Hf5Fe (C2/m)

This crystal was derived from Zr5Fe (C2/m) by replacing Zr by Hf.

PBEsol: plane-wave DFT (VASP), gave the structure
SevenNet-l3i5: machine-learned potential, relaxed for itself
r2SCAN: meta-GGA DFT (VASP), at the PBEsol geometry

Computing times, on virtual CPUs of a shared AMD EPYC server
Method | k-points | One run
PBEsol (VASP) | 13×13×6 | 3.2 min on 8 CPUs
r2SCAN (VASP) | 13×13×6 | 11 min on 8 CPUs
SevenNet-l3i5 | n/a | under 1 s on 1 CPU
One run is the wall time to compute the 6-atom cell from scratch, at fixed geometry with those k-points, plus any analysis of its bands, orbitals and charges, which differs between methods.

The properties listed below are for a state with no moment on Fe. The density of states is a broadened average over interpolated bands, and can be 20% or more from the value at the Fermi level itself.

The crystal is monoclinic (C2/m). Its primitive cell in POSCAR format:
Hf5Fe
1.0
5.2831 -1.5993 -0.039
5.2831 1.5993 -0.039
-2.4346 0 6.8666
Fe Hf
1 5
Direct
0 0 0.5
0 0 0
0.3248 0.3248 0.1869
0.6752 0.6752 0.8131
0.3663 0.3663 0.633
0.6337 0.6337 0.367

Method | Formation energy (eV/atom) | Volume per atom (Å³) | Bulk modulus (GPa) | Density of states at E_F (states/eV per atom)
PBEsol | −0.062 | 19.29 | n/a | 1.08
SevenNet-l3i5 | −0.100 | 20.32 | 111 | n/a
r2SCAN | n/a | n/a | n/a | 0.97

It has no band gap in PBEsol, and the states at the Fermi level are mainly Hf d and Hf p.

At 0 K, SevenNet-l3i5 finds no imaginary vibration in a supercell of 48 atoms.